Relaxed structures: AlN

The amount of C in strained AlN was varied, by putting it in place of one N atom in cells of 36, 16 and 8 atoms. In each cell the atoms and the lattice normal to the strained plane relaxed.

C substituting for N in AlN (P63mc), under -0.5% of biaxial strain in the (0001) plane, 5.56% C, spin-polarized, relaxed in PBEsol (VASP):
{"group": "R3m", "cell": {"a": 9.294, "c": 15.114}, "sites": [["Al", "3a", 0, 0, 0.0553], ["Al", "3a", 0, 0, 0.3897], ["Al", "3a", 0, 0, 0.7264], ["Al", "9b", 0.2198, 0.4396, 0.2194], ["Al", "9b", 0.2214, 0.1107, 0.2218], ["Al", "9b", 0.2218, 0.4436, 0.5565], ["Al", "18c", 0.0012, 0.3344, 0.3884], ["C", "3a", 0, 0, 0.5974], ["N", "3a", 0, 0, 0.2624], ["N", "3a", 0, 0, 0.9293], ["N", "9b", 0.2212, 0.4423, 0.0938], ["N", "9b", 0.2212, 0.4424, 0.4313], ["N", "9b", 0.2221, 0.4443, 0.7621], ["N", "18c", 0.0014, 0.3339, 0.9291]]}

C substituting for N in AlN (P63mc), under -0.5% of biaxial strain in the (0001) plane, 12.5% C, spin-polarized, relaxed in PBEsol (VASP):
16
Lattice="-1.543 2.6865 5.0783 1.555 -2.6795 5.0783 6.1961 0 0.0073" pbc="T T T"
N 1.541 -0.902 1.92
N 4.664 -0.884 1.973
Al 1.554 0.897 2.493
Al 4.642 0.906 2.564
C 1.565 0.903 4.444
N 3.103 -1.786 4.455
N 6.203 -1.796 4.471
N 4.645 0.904 4.471
Al 1.552 -0.924 5.102
Al 4.656 -0.889 5.07
Al -0.025 1.806 5.102
Al 3.132 1.808 5.148
N 1.545 -0.894 6.999
N 4.666 -0.883 6.974
Al 1.555 0.898 7.607
Al 4.661 0.887 7.642

C substituting for N in AlN (P63mc), under -0.5% of biaxial strain in the (0001) plane, 25% C, spin-polarized, relaxed in PBEsol (VASP):
8
Lattice="3.0981 0 0 -1.549 2.683 0 0 0 10.43" pbc="T T T"
N 0 1.789 1.867
Al 1.549 0.894 2.501
C 1.549 0.894 4.506
Al 0 1.789 5.392
N 0 1.789 7.279
Al 1.549 0.894 7.902
N 1.549 0.894 9.786
Al 0 1.789 10.413
